Relaxed structures: COS

Hydrostatic pressure was applied to COS. The atoms and the lattice relaxed at each pressure.

COS (R3m), relaxed in LDA (GPAW):
{"group": "R3m", "cell": {"a": 5.73, "c": 5.628}, "sites": [["C", "3a", 0, 0, 0.7998], ["O", "3a", 0, 0, 0.0068], ["S", "3a", 0, 0, 0.5236]]}

COS (R3m), at 0.5 GPa, relaxed in HSE06+D3 (VASP):
{"group": "R3m", "cell": {"a": 6.149, "c": 5.797}, "sites": [["C", "3a", 0, 0, 0.7988], ["O", "3a", 0, 0, 0.9992], ["S", "3a", 0, 0, 0.5322]]}

COS (R3m), at 0.5 GPa, relaxed in rVV10 (our DFT code):
{"group": "R3m", "cell": {"a": 5.895, "c": 5.743}, "sites": [["C", "3a", 0, 0, 0.7997], ["O", "3a", 0, 0, 0.0038], ["S", "3a", 0, 0, 0.5267]]}

COS (R3m), at 0.5 GPa, relaxed in r2SCAN+D3(BJ) (our DFT code):
{"group": "R3m", "cell": {"a": 5.934, "c": 5.776}, "sites": [["C", "3a", 0, 0, 0.7996], ["O", "3a", 0, 0, 0.0003], ["S", "3a", 0, 0, 0.5303]]}

COS (R3m), at 0.5 GPa, relaxed in LDA (CP2K):
{"group": "R3m", "cell": {"a": 5.649, "c": 5.63}, "sites": [["C", "3a", 0, 0, 0.7992], ["O", "3a", 0, 0, 0.0071], ["S", "3a", 0, 0, 0.5239]]}

COS (R3m), at 1 GPa, relaxed in HSE06+D3 (VASP):
{"group": "R3m", "cell": {"a": 6.013, "c": 5.739}, "sites": [["C", "3a", 0, 0, 0.799], ["O", "3a", 0, 0, 0.0014], ["S", "3a", 0, 0, 0.5298]]}

COS (R3m), at 1 GPa, relaxed in rVV10 (our DFT code):
{"group": "R3m", "cell": {"a": 5.804, "c": 5.703}, "sites": [["C", "3a", 0, 0, 0.7998], ["O", "3a", 0, 0, 0.0053], ["S", "3a", 0, 0, 0.5251]]}

COS (R3m), at 1 GPa, relaxed in r2SCAN+D3(BJ) (our DFT code):
{"group": "R3m", "cell": {"a": 5.83, "c": 5.726}, "sites": [["C", "3a", 0, 0, 0.7997], ["O", "3a", 0, 0, 0.0022], ["S", "3a", 0, 0, 0.5283]]}

COS (R3m), at 1 GPa, relaxed in LDA (CP2K):
{"group": "R3m", "cell": {"a": 5.579, "c": 5.596}, "sites": [["C", "3a", 0, 0, 0.7993], ["O", "3a", 0, 0, 0.0085], ["S", "3a", 0, 0, 0.5224]]}

COS (R3m), at 2 GPa, relaxed in HSE06+D3 (VASP):
{"group": "R3m", "cell": {"a": 5.821, "c": 5.661}, "sites": [["C", "3a", 0, 0, 0.7992], ["O", "3a", 0, 0, 0.0044], ["S", "3a", 0, 0, 0.5266]]}

COS (R3m), at 2 GPa, relaxed in rVV10 (our DFT code):
{"group": "R3m", "cell": {"a": 5.671, "c": 5.642}, "sites": [["C", "3a", 0, 0, 0.7999], ["O", "3a", 0, 0, 0.0077], ["S", "3a", 0, 0, 0.5226]]}

COS (R3m), at 2 GPa, relaxed in r2SCAN+D3(BJ) (our DFT code):
{"group": "R3m", "cell": {"a": 5.682, "c": 5.654}, "sites": [["C", "3a", 0, 0, 0.7999], ["O", "3a", 0, 0, 0.0049], ["S", "3a", 0, 0, 0.5253]]}

COS (R3m), at 2 GPa, relaxed in LDA (GPAW):
{"group": "R3m", "cell": {"a": 5.454, "c": 5.513}, "sites": [["C", "3a", 0, 0, 0.8001], ["O", "3a", 0, 0, 0.0114], ["S", "3a", 0, 0, 0.5187]]}
